Relaxed structures: Ca2AlGeAs

One point defect at a time was put into Ca2AlGeAs: Al vacancy; Ca vacancy (8-fold site); As vacancy. The perfect cell has 30 atoms. Its lattice was held, and the atoms relaxed.

A neutral Al vacancy in Ca2AlGeAs (P-1), 30-atom cell, relaxed in r2SCAN:
29
Lattice="6.599 -4.2707 0.0019 -0.5388 4.2707 8.7221 -6.599 -8.5413 -0.0019" pbc="T T T"
Ca -1.727 -3.185 0.739
Ca -1.63 -7.46 0.819
Ca 5.04 -3.245 0.84
As 1.5 -3.178 1.148
As -5.007 -7.53 1.173
As 1.515 -7.445 1.221
Ca 0.679 -5.281 3.048
Ca 0.761 -1.099 3.022
Ca 0.921 -9.628 3.164
Al -3.584 -7.58 3.212
Al 2.956 -3.205 3.216
Ge -2.084 -9.672 3.316
Ge -2.303 -5.328 3.33
Al -3.656 -3.104 3.256
Ge -2.159 -1.031 3.305
Ge 1.555 -7.328 5.389
Ge 1.491 -3.19 5.379
Ge 1.688 0.97 5.363
Al 3.037 -5.28 5.476
Al 3.086 -1.116 5.462
Ca -1.53 -7.321 5.717
Ca -1.595 -3.38 5.713
Ca -1.256 1.076 5.655
As -2.057 -1.061 7.505
As 4.53 -1.081 7.504
As -1.954 -5.349 7.718
Ca -5.039 -5.336 7.765
Ca 1.163 -1.071 7.918
Ca 1.098 -5.344 7.974

A neutral Al vacancy in Ca2AlGeAs (P-1), 30-atom cell, relaxed in PBEsol:
29
Lattice="6.5437 -4.2498 -0.0057 -0.5444 4.2498 8.6365 -6.5437 -8.4996 0.0057" pbc="T T T"
Ca -1.716 -3.174 0.744
Ca -1.629 -7.422 0.821
Ca 4.973 -3.228 0.829
As 1.478 -3.16 1.117
As -4.99 -7.485 1.158
As 1.486 -7.413 1.185
Ca 0.674 -5.259 3.013
Ca 0.765 -1.093 2.994
Ca 0.919 -9.579 3.137
Al -3.557 -7.538 3.193
Al 2.922 -3.191 3.189
Al -3.633 -3.095 3.229
Ge -2.056 -9.626 3.263
Ge -2.274 -5.3 3.274
Ge -2.131 -1.028 3.258
Ge 1.536 -7.314 5.36
Al 3.003 -5.251 5.421
Ge 1.46 -3.166 5.352
Al 3.074 -1.116 5.42
Ge 1.692 0.989 5.354
Ca -1.603 -3.362 5.647
Ca -1.241 1.058 5.589
Ca -1.515 -7.282 5.651
As -2.03 -1.061 7.447
As 4.561 -1.077 7.438
As -1.975 -5.322 7.638
Ca -5.058 -5.302 7.695
Ca 1.127 -1.068 7.825
Ca 1.072 -5.318 7.876

A neutral Ca vacancy (8-fold site) in Ca2AlGeAs (P-1), 30-atom cell, relaxed in r2SCAN:
29
Lattice="6.599 -4.2707 0.0019 -0.5388 4.2707 8.7221 -6.599 -8.5413 -0.0019" pbc="T T T"
Ca -1.769 -3.18 0.809
Ca 4.998 -3.179 0.803
Ca -1.585 -7.541 0.854
As -5.141 -7.501 1.144
As 1.527 -7.447 1.132
As 1.492 -3.197 1.211
Al -3.893 -7.115 3.14
Ca 0.865 -5.352 3.062
Ca 0.807 -1.042 3.084
Al -3.86 -3.485 3.201
Al 2.993 -3.175 3.227
Ge -2.248 -9.534 3.305
Ge -2.109 -5.328 3.305
Ge -2.215 -1.096 3.329
Ge 1.629 -3.214 5.44
Ge 1.709 1.006 5.425
Ca -1.305 -7.519 5.547
Ge 1.665 -7.451 5.466
Al -3.534 -5.348 5.484
Al 3.133 -1.136 5.548
Al 3.119 -5.314 5.557
Ca -1.353 -3.205 5.63
Ca -1.24 1.079 5.609
As -2.029 -5.359 7.502
As 4.639 -1.076 7.537
As -1.982 -1.061 7.559
Ca 1.122 -1.035 7.936
Ca 1.116 -5.355 7.965
Ca -5.425 -5.349 7.955

A neutral Ca vacancy (8-fold site) in Ca2AlGeAs (P-1), 30-atom cell, relaxed in PBEsol:
29
Lattice="6.5437 -4.2498 -0.0057 -0.5444 4.2498 8.6365 -6.5437 -8.4996 0.0057" pbc="T T T"
Ca -1.584 -7.494 0.849
Ca -1.761 -3.165 0.807
Ca 4.949 -3.158 0.804
As -5.114 -7.469 1.134
As 1.492 -7.413 1.098
As 1.448 -3.181 1.184
Ca 0.872 -5.327 3.028
Al -3.844 -7.133 3.139
Ca 0.784 -1.042 3.054
Ge -2.196 -9.482 3.238
Al -3.835 -3.478 3.176
Al 2.959 -3.148 3.194
Ge -2.07 -5.313 3.257
Ge -2.215 -1.112 3.263
Ge 1.641 -7.41 5.445
Al -3.509 -5.327 5.431
Ge 1.596 -3.188 5.407
Ge 1.661 1.01 5.417
Ca -1.3 -7.476 5.496
Al 3.09 -5.283 5.496
Al 3.101 -1.106 5.465
Ca -1.356 -3.192 5.574
Ca -1.252 1.086 5.554
As -1.999 -5.331 7.443
As -1.951 -1.051 7.498
As 4.603 -1.062 7.471
Ca 1.124 -1.023 7.839
Ca -5.39 -5.328 7.874
Ca 1.111 -5.336 7.876

A neutral As vacancy in Ca2AlGeAs (P-1), 30-atom cell, relaxed in r2SCAN:
29
Lattice="6.599 -4.2707 0.0019 -0.5388 4.2707 8.7221 -6.599 -8.5413 -0.0019" pbc="T T T"
Ca -1.646 -3.188 0.81
Ca 4.858 -3.214 0.842
Ca -1.643 -7.454 0.9
As -5.104 -7.471 1.185
As 1.493 -7.493 1.19
As 1.554 -3.186 1.169
Ca 0.794 -5.326 3.038
Ca 0.786 -9.622 3.097
Ca 0.793 -1.072 3.057
Ge -2.178 -9.599 3.249
Ge -2.166 -1.077 3.249
Al -3.618 -7.466 3.275
Ge -2.178 -5.338 3.297
Al -3.607 -3.214 3.26
Al 3.008 -3.205 3.268
Ge 1.609 -7.459 5.447
Al 3.056 -5.36 5.396
Ge 1.634 -3.228 5.442
Al 3.022 -1.053 5.436
Ge 1.604 1.069 5.443
Ca -1.357 -7.437 5.582
Al -3.541 -5.333 5.588
Ca -1.34 -3.244 5.606
Ca -1.357 1.069 5.647
As -2.04 -1.129 7.52
As 4.512 -1.01 7.507
Ca -5.642 -5.307 7.877
Ca 1.145 -1.079 7.913
Ca 1.494 -5.356 7.998

A neutral As vacancy in Ca2AlGeAs (P-1), 30-atom cell, relaxed in PBEsol:
29
Lattice="6.5437 -4.2498 -0.0057 -0.5444 4.2498 8.6365 -6.5437 -8.4996 0.0057" pbc="T T T"
Ca -1.631 -3.176 0.811
Ca 4.808 -3.181 0.814
Ca -1.639 -7.433 0.881
As 1.531 -3.169 1.136
As 1.456 -7.459 1.161
As -5.082 -7.429 1.163
Ca 0.787 -5.301 3.002
Ca 0.788 -1.064 3.02
Ca 0.783 -9.574 3.078
Ge -2.154 -9.548 3.2
Al -3.599 -7.424 3.246
Al -3.591 -3.2 3.23
Al 2.975 -3.19 3.228
Ge -2.142 -1.073 3.194
Ge -2.155 -5.311 3.262
Al 3.036 -5.336 5.344
Ge 1.586 -7.429 5.419
Ge 1.609 -3.216 5.407
Al 2.992 -1.049 5.38
Ge 1.577 1.07 5.414
Ca -1.347 -7.417 5.524
Ca -1.328 -3.214 5.544
Al -3.492 -5.308 5.574
Ca -1.357 1.065 5.598
As 4.469 -1.01 7.445
As -2.013 -1.123 7.463
Ca -5.615 -5.28 7.8
Ca 1.128 -1.077 7.828
Ca 1.469 -5.327 7.91
